Relaxed structures: Ti2VAu

In Ti2VAu, every V atom was replaced by Mo, Ta or W. Each began in the structure of Ti2VAu, and the atoms and the lattice relaxed within its symmetry.

Ti2VAu (Ama2), relaxed in BEEF-vdW (VASP):
{"group": "Ama2", "cell": {"a": 5.045, "b": 7.13, "c": 7.095}, "sites": [["Au", "4b", 0.25, 0.254, 0.7555], ["Ti", "4a", 0, 0, 0.9996], ["Ti", "4b", 0.25, 0.1268, 0.3836], ["V", "4b", 0.25, 0.379, 0.134]]}

Ti2MoAu (Ama2), relaxed in PBEsol (our DFT code):
{"group": "Ama2", "cell": {"a": 5.026, "b": 7.153, "c": 7.027}, "sites": [["Au", "4b", 0.25, 0.2661, 0.7545], ["Mo", "4b", 0.25, 0.3836, 0.1397], ["Ti", "4a", 0, 0, 0.9932], ["Ti", "4b", 0.25, 0.1285, 0.3854]]}

Ti2MoAu (Ama2), relaxed in BEEF-vdW (VASP):
{"group": "Ama2", "cell": {"a": 5.108, "b": 7.269, "c": 7.119}, "sites": [["Au", "4b", 0.25, 0.2678, 0.7543], ["Mo", "4b", 0.25, 0.384, 0.1409], ["Ti", "4a", 0, 0, 0.9916], ["Ti", "4b", 0.25, 0.1287, 0.3859]]}

Ti2TaAu (Ama2), relaxed in PBEsol (our DFT code):
{"group": "Ama2", "cell": {"a": 5.06, "b": 7.217, "c": 7.196}, "sites": [["Au", "4b", 0.25, 0.2558, 0.7559], ["Ta", "4b", 0.25, 0.3778, 0.1315], ["Ti", "4a", 0, 0, 0.0041], ["Ti", "4b", 0.25, 0.126, 0.3811]]}

Ti2TaAu (Ama2), relaxed in BEEF-vdW (VASP):
{"group": "Ama2", "cell": {"a": 5.131, "b": 7.326, "c": 7.302}, "sites": [["Au", "4b", 0.25, 0.2572, 0.7559], ["Ta", "4b", 0.25, 0.3786, 0.132], ["Ti", "4a", 0, 0, 0.0031], ["Ti", "4b", 0.25, 0.1265, 0.3816]]}

Ti2WAu (Ama2), relaxed in PBEsol (our DFT code):
{"group": "Ama2", "cell": {"a": 4.991, "b": 7.19, "c": 7.065}, "sites": [["Au", "4b", 0.25, 0.2664, 0.7551], ["Ti", "4a", 0, 0, 0.9942], ["Ti", "4b", 0.25, 0.1301, 0.3848], ["W", "4b", 0.25, 0.387, 0.1385]]}

Ti2WAu (Ama2), relaxed in BEEF-vdW (VASP):
{"group": "Ama2", "cell": {"a": 5.061, "b": 7.307, "c": 7.158}, "sites": [["Au", "4b", 0.25, 0.2683, 0.755], ["Ti", "4a", 0, 0, 0.9927], ["Ti", "4b", 0.25, 0.1306, 0.3854], ["W", "4b", 0.25, 0.3884, 0.1396]]}

Ti2TaAu (Ama2), held on the lattice of Ti2VAu, relaxed in r2SCAN (our DFT code):
{"group": "Ama2", "cell": {"a": 5.008, "b": 7.074, "c": 7.046}, "sites": [["Au", "4b", 0.25, 0.2566, 0.7556], ["Ta", "4b", 0.25, 0.3772, 0.1319], ["Ti", "4a", 0, 0, 0.0042], ["Ti", "4b", 0.25, 0.1259, 0.381]]}

Ti2TaAu (Ama2), held on the lattice of Ti2VAu, relaxed in PBEsol (our DFT code):
{"group": "Ama2", "cell": {"a": 4.966, "b": 7.022, "c": 6.995}, "sites": [["Au", "4b", 0.25, 0.2567, 0.7556], ["Ta", "4b", 0.25, 0.377, 0.132], ["Ti", "4a", 0, 0, 0.0042], ["Ti", "4b", 0.25, 0.1259, 0.3809]]}

Ti2TaAu (Ama2), held on the lattice of Ti2VAu, relaxed in BEEF-vdW (VASP):
{"group": "Ama2", "cell": {"a": 5.045, "b": 7.13, "c": 7.095}, "sites": [["Au", "4b", 0.25, 0.2575, 0.7555], ["Ta", "4b", 0.25, 0.3775, 0.1323], ["Ti", "4a", 0, 0, 0.0036], ["Ti", "4b", 0.25, 0.1261, 0.3813]]}
